Relaxed structures: NiBNP

Biaxial strain was applied to NiBNP in the (0001) plane. Positive strain is tensile. Indices refer to the conventional cell of the ordered crystal (P-6m2). The atoms and the rest of the lattice relaxed, so that the only stress is the imposed one.

NiBNP (P-6m2), -1.2% biaxial strain in the (0001) plane, relaxed in rev-vdW-DF2 (VASP):
{"group": "P-6m2", "cell": {"a": 3.11, "c": 6.452}, "sites": [["B", "1b", 0, 0, 0.5], ["N", "1e", "2/3", "1/3", 0], ["Ni", "1a", 0, 0, 0], ["P", "1d", "1/3", "2/3", 0.5]]}

NiBNP (P-6m2), +1.2% biaxial strain in the (0001) plane, relaxed in rev-vdW-DF2 (VASP):
{"group": "P-6m2", "cell": {"a": 3.186, "c": 6.293}, "sites": [["B", "1b", 0, 0, 0.5], ["N", "1e", "2/3", "1/3", 0], ["Ni", "1a", 0, 0, 0], ["P", "1d", "1/3", "2/3", 0.5]]}

NiBNP (P-6m2), +2.4% biaxial strain in the (0001) plane, relaxed in rev-vdW-DF2 (VASP):
{"group": "P-6m2", "cell": {"a": 3.224, "c": 6.191}, "sites": [["B", "1b", 0, 0, 0.5], ["N", "1e", "2/3", "1/3", 0], ["Ni", "1a", 0, 0, 0], ["P", "1d", "1/3", "2/3", 0.5]]}

NiBNP (P-6m2), +2.4% biaxial strain in the (0001) plane, other dimensions held, relaxed in rev-vdW-DF2 (VASP):
{"group": "P-6m2", "cell": {"a": 3.224, "c": 6.378}, "sites": [["B", "1b", 0, 0, 0.5], ["N", "1e", "2/3", "1/3", 0], ["Ni", "1a", 0, 0, 0], ["P", "1d", "1/3", "2/3", 0.5]]}
